Relaxed structures: Na2Ga2Se3

In Na2Ga2Se3, one Se atom in 12 (site 1 of 2) was replaced by S, Cl or Br. All runs used one cell of 28 atoms, in which the atoms and the lattice relaxed.

Na2Ga2Se3 (C2/m), relaxed in PBE (GPAW):
{"group": "C2/m", "cell": {"a": 6.962, "b": 12.063, "c": 8.73, "beta": 105.49}, "sites": [["Ga", "8j", 0.0482, 0.1667, 0.6455], ["Na", "2a", 0, 0, 0], ["Na", "2d", 0, 0.5, 0.5], ["Na", "4g", 0, 0.3343, 0], ["Se", "4i", 0.2475, 0, 0.7634], ["Se", "8j", 0.2428, 0.17, 0.2377]]}

S substituting for Se (site 1 of 2) in Na2Ga2Se3 (C2/m), 1 in 12, relaxed in PBE (GPAW):
28
Lattice="-6.9282 -0.0132 -0.0019 -3.4527 6.0074 0.0063 -2.3099 -0.0246 -16.7848" pbc="T T T"
Na -9.23 3.962 -16.777
Na -5.778 5.975 -16.776
Se -4.64 3.931 -14.812
Se -8.048 5.957 -14.752
Se -8.11 1.977 -14.748
Ga -3.487 1.974 -13.791
Ga -6.912 3.951 -13.789
Na -6.912 0.001 -12.528
Ga -3.528 2.008 -11.344
Ga -6.87 3.937 -11.343
Se -2.371 -0.002 -10.383
Se -9.189 3.936 -10.389
S -5.691 2.12 -10.344
Na -4.656 0.032 -8.442
Na -8.017 1.967 -8.44
Na -4.611 4 -8.402
Se -6.887 -0.01 -6.422
Se -3.468 2.024 -6.415
Se -6.935 3.962 -6.417
Ga -5.762 1.993 -5.429
Ga -9.227 3.985 -5.432
Na -5.767 5.997 -4.206
Ga -5.773 1.984 -2.982
Ga -9.237 3.984 -2.982
Se -8.066 2.011 -1.996
Se -4.603 3.958 -1.993
Se -8.116 5.985 -1.982
Na -3.473 1.97 0

Cl substituting for Se (site 1 of 2) in Na2Ga2Se3 (C2/m), 1 in 12, spin-polarized, relaxed in PBE (GPAW):
28
Lattice="-7.0125 0.0502 -0.0732 -3.5495 6.1209 -0.0273 -2.5103 -0.011 -16.7829" pbc="T T T"
Se -4.968 4.015 -14.87
Se -4.891 0.04 -14.809
Se -8.504 2.111 -14.835
Ga -7.288 4.094 -13.861
Ga -3.822 2.063 -13.831
Na -10.846 6.02 -12.886
Ga -3.496 2.078 -11.375
Ga -7.181 4.133 -11.355
Se -2.346 0.086 -10.49
Se -9.582 4.211 -10.472
Cl -5.579 1.919 -10.018
Na -8.212 2.084 -8.546
Na -4.726 4.114 -8.388
Na -8.148 6.074 -8.409
Se -7.083 4.008 -6.493
Se -10.508 6.139 -6.497
Se -3.552 2.089 -6.414
Ga -5.873 2.046 -5.482
Ga -9.395 4.117 -5.508
Na -2.355 0.024 -4.214
Ga -9.409 4.132 -3.059
Ga -5.909 2.076 -3.034
Se -8.222 2.153 -2.075
Se -4.797 0.051 -2.039
Se -4.717 4.039 -2.041
Na -7.098 4.137 -0.082
Na -0.082 0.027 -0.007
Na -3.602 2.03 -0.039

Br substituting for Se (site 1 of 2) in Na2Ga2Se3 (C2/m), 1 in 12, spin-polarized, relaxed in PBE (GPAW):
28
Lattice="-7.0334 0.0476 -0.0404 -3.5577 6.1565 -0.0143 -2.4377 -0.0025 -16.7819" pbc="T T T"
Se -4.797 0.053 -14.801
Se -8.402 2.119 -14.843
Se -4.867 4.06 -14.837
Ga -3.697 2.081 -13.87
Ga -7.208 4.118 -13.85
Na -10.76 6.072 -12.818
Ga -3.356 2.09 -11.42
Ga -7.167 4.206 -11.336
Se -2.314 0.082 -10.441
Se -9.557 4.22 -10.409
Br -5.727 1.872 -10.191
Na -8.299 2.107 -8.44
Na -4.728 4.166 -8.368
Na -8.143 6.098 -8.347
Se -3.578 2.127 -6.406
Se -7.102 4.029 -6.446
Se -10.523 6.178 -6.446
Ga -9.417 4.146 -5.46
Ga -5.891 2.06 -5.446
Na -2.35 0.021 -4.183
Ga -5.91 2.086 -2.997
Ga -9.422 4.153 -3.011
Se -4.8 0.047 -2.02
Se -8.223 2.174 -2.035
Se -4.707 4.052 -2.017
Na -0.057 0.015 -0.002
Na -3.578 2.043 -0.017
Na -7.095 4.169 -0.044
